Relaxed structures: RbSbF6

Biaxial strain was applied to RbSbF6 in the (10-10) plane. Positive strain is tensile. The atoms and the rest of the lattice relaxed, so that the only stress is the imposed one.

RbSbF6 (R-3), relaxed in AM05 (SIESTA):
{"group": "R-3", "cell": {"a": 7.888, "c": 7.938}, "sites": [["F", "18f", 0.0649, 0.2223, 0.1448], ["Rb", "3b", 0, 0, 0.5], ["Sb", "3a", 0, 0, 0]]}

RbSbF6 (R-3), -2.4% biaxial strain in the (10-10) plane, relaxed in PBEsol (VASP):
{"group": "P-1", "cell": {"a": 5.051, "b": 5.055, "c": 5.147, "alpha": 98.52, "beta": 98.42, "gamma": 95.8}, "sites": [["F", "2i", 0.0782, 0.6837, 0.7876], ["F", "2i", 0.215, 0.9232, 0.3105], ["F", "2i", 0.3103, 0.2075, 0.929], ["Rb", "1h", 0.5, 0.5, 0.5], ["Sb", "1a", 0, 0, 0]]}

RbSbF6 (R-3), -2.4% biaxial strain in the (10-10) plane, relaxed in AM05 (SIESTA):
{"group": "P-1", "cell": {"a": 5.199, "b": 5.2, "c": 5.298, "alpha": 99.14, "beta": 99.13, "gamma": 95.56}, "sites": [["F", "2i", 0.0758, 0.7827, 0.6943], ["F", "2i", 0.2063, 0.3045, 0.933], ["F", "2i", 0.3127, 0.9252, 0.2145], ["Rb", "1h", 0.5, 0.5, 0.5], ["Sb", "1a", 0, 0, 0]]}

RbSbF6 (R-3), -1.2% biaxial strain in the (10-10) plane, relaxed in PBEsol (VASP):
{"group": "P-1", "cell": {"a": 5.09, "b": 5.092, "c": 5.136, "alpha": 97.68, "beta": 97.64, "gamma": 96.41}, "sites": [["F", "2i", 0.0785, 0.6892, 0.7882], ["F", "2i", 0.2129, 0.922, 0.3081], ["F", "2i", 0.3082, 0.2095, 0.9251], ["Rb", "1h", 0.5, 0.5, 0.5], ["Sb", "1a", 0, 0, 0]]}

RbSbF6 (R-3), -1.2% biaxial strain in the (10-10) plane, relaxed in AM05 (SIESTA):
{"group": "P-1", "cell": {"a": 5.225, "b": 5.226, "c": 5.279, "alpha": 98.05, "beta": 98.03, "gamma": 96.47}, "sites": [["F", "2i", 0.0755, 0.7869, 0.6949], ["F", "2i", 0.2091, 0.3044, 0.9285], ["F", "2i", 0.3078, 0.9231, 0.2113], ["Rb", "1h", 0.5, 0.5, 0.5], ["Sb", "1a", 0, 0, 0]]}

RbSbF6 (R-3), +1.2% biaxial strain in the (10-10) plane, relaxed in PBEsol (VASP):
{"group": "P-1", "cell": {"a": 5.131, "b": 5.174, "c": 5.175, "alpha": 97.4, "beta": 96.3, "gamma": 96.26}, "sites": [["F", "2i", 0.0832, 0.698, 0.7866], ["F", "2i", 0.2113, 0.9204, 0.2999], ["F", "2i", 0.3022, 0.2107, 0.9209], ["Rb", "1h", 0.5, 0.5, 0.5], ["Sb", "1a", 0, 0, 0]]}

RbSbF6 (R-3), +1.2% biaxial strain in the (10-10) plane, relaxed in AM05 (SIESTA):
{"group": "P-1", "cell": {"a": 5.265, "b": 5.302, "c": 5.307, "alpha": 97.64, "beta": 96.54, "gamma": 96.45}, "sites": [["F", "2i", 0.0802, 0.7886, 0.6993], ["F", "2i", 0.2093, 0.2984, 0.9236], ["F", "2i", 0.3007, 0.9228, 0.2082], ["Rb", "1h", 0.5, 0.5, 0.5], ["Sb", "1a", 0, 0, 0]]}

RbSbF6 (R-3), +2.4% biaxial strain in the (10-10) plane, relaxed in PBEsol (VASP):
{"group": "P-1", "cell": {"a": 5.137, "b": 5.213, "c": 5.223, "alpha": 97.85, "beta": 95.77, "gamma": 95.55}, "sites": [["F", "2i", 0.0871, 0.7018, 0.7836], ["F", "2i", 0.2113, 0.9183, 0.2937], ["F", "2i", 0.2988, 0.2102, 0.9218], ["Rb", "1h", 0.5, 0.5, 0.5], ["Sb", "1a", 0, 0, 0]]}

RbSbF6 (R-3), +2.4% biaxial strain in the (10-10) plane, relaxed in AM05 (SIESTA):
{"group": "P-1", "cell": {"a": 5.276, "b": 5.339, "c": 5.345, "alpha": 98.26, "beta": 95.81, "gamma": 95.7}, "sites": [["F", "2i", 0.0851, 0.7032, 0.7838], ["F", "2i", 0.2095, 0.9209, 0.2915], ["F", "2i", 0.2961, 0.2088, 0.924], ["Rb", "1h", 0.5, 0.5, 0.5], ["Sb", "1a", 0, 0, 0]]}

RbSbF6 (R-3), +2.4% biaxial strain in the (10-10) plane, other dimensions held, relaxed in PBEsol (VASP):
{"group": "P-1", "cell": {"a": 5.163, "b": 5.232, "c": 5.232, "alpha": 97.5, "beta": 96.07, "gamma": 96.07}, "sites": [["F", "2i", 0.0862, 0.7842, 0.705], ["F", "2i", 0.213, 0.2931, 0.9197], ["F", "2i", 0.2966, 0.9214, 0.213], ["Rb", "1h", 0.5, 0.5, 0.5], ["Sb", "1a", 0, 0, 0]]}

RbSbF6 (R-3), +2.4% biaxial strain in the (10-10) plane, other dimensions held, relaxed in AM05 (SIESTA):
{"group": "P-1", "cell": {"a": 5.293, "b": 5.364, "c": 5.364, "alpha": 97.72, "beta": 96.28, "gamma": 96.28}, "sites": [["F", "2i", 0.0841, 0.785, 0.7075], ["F", "2i", 0.2117, 0.2909, 0.9217], ["F", "2i", 0.2944, 0.9245, 0.2123], ["Rb", "1h", 0.5, 0.5, 0.5], ["Sb", "1a", 0, 0, 0]]}
